Relaxed structures: N2S3O

In N2S3O, every S atom was replaced by Se or Te. Each began in the structure of N2S3O, and the atoms and the lattice relaxed within its symmetry.

N2Se3O (Cc), relaxed in r2SCAN+D3(BJ) (doubtful: two programs disagree under rVV10):
{"group": "Cc", "cell": {"a": 8.068, "b": 9.48, "c": 7.026, "beta": 118.55}, "sites": [["N", "4a", 0.0012, 0.1075, 0.9995], ["N", "4a", 0.2468, 0.2911, 0.9431], ["O", "4a", 0.4628, 0.0114, 0.2914], ["Se", "4a", 0.1361, 0.4254, 0.0237], ["Se", "4a", 0.1573, 0.1199, 0.8986], ["Se", "4a", 0.4686, 0.2459, 0.6375]]}

N2Se3O (Cc), relaxed in rVV10 (doubtful: two programs disagree under rVV10):
{"group": "Cc", "cell": {"a": 8.035, "b": 9.596, "c": 6.982, "beta": 118.74}, "sites": [["N", "4a", 0.2486, 0.2893, 0.9376], ["N", "4a", 0.499, 0.3956, 0.5018], ["O", "4a", 0.4604, 0.0083, 0.2862], ["Se", "4a", 0.1387, 0.4245, 0.0253], ["Se", "4a", 0.16, 0.1157, 0.8996], ["Se", "4a", 0.4661, 0.2477, 0.6433]]}

N2Te3O (Cc), relaxed in r2SCAN+D3(BJ) (doubtful: two programs disagree under rVV10):
{"group": "Cc", "cell": {"a": 8.882, "b": 9.196, "c": 6.915, "beta": 121.25}, "sites": [["N", "4a", 0.215, 0.3481, 0.434], ["N", "4a", 0.4551, 0.059, 0.474], ["O", "4a", 0.0905, 0.2711, 0.7354], ["Te", "4a", 0.1496, 0.3037, 0.0873], ["Te", "4a", 0.42, 0.4832, 0.6243], ["Te", "4a", 0.4908, 0.1458, 0.9388]]}

N2Te3O (Cc), relaxed in rVV10 (doubtful: two programs disagree under rVV10):
{"group": "Cc", "cell": {"a": 9.145, "b": 9.185, "c": 7.064, "beta": 123.16}, "sites": [["N", "4a", 0.2184, 0.3441, 0.4424], ["N", "4a", 0.4533, 0.061, 0.4687], ["O", "4a", 0.0881, 0.2584, 0.7308], ["Te", "4a", 0.1508, 0.298, 0.0965], ["Te", "4a", 0.4217, 0.4932, 0.6233], ["Te", "4a", 0.4887, 0.1478, 0.9321]]}
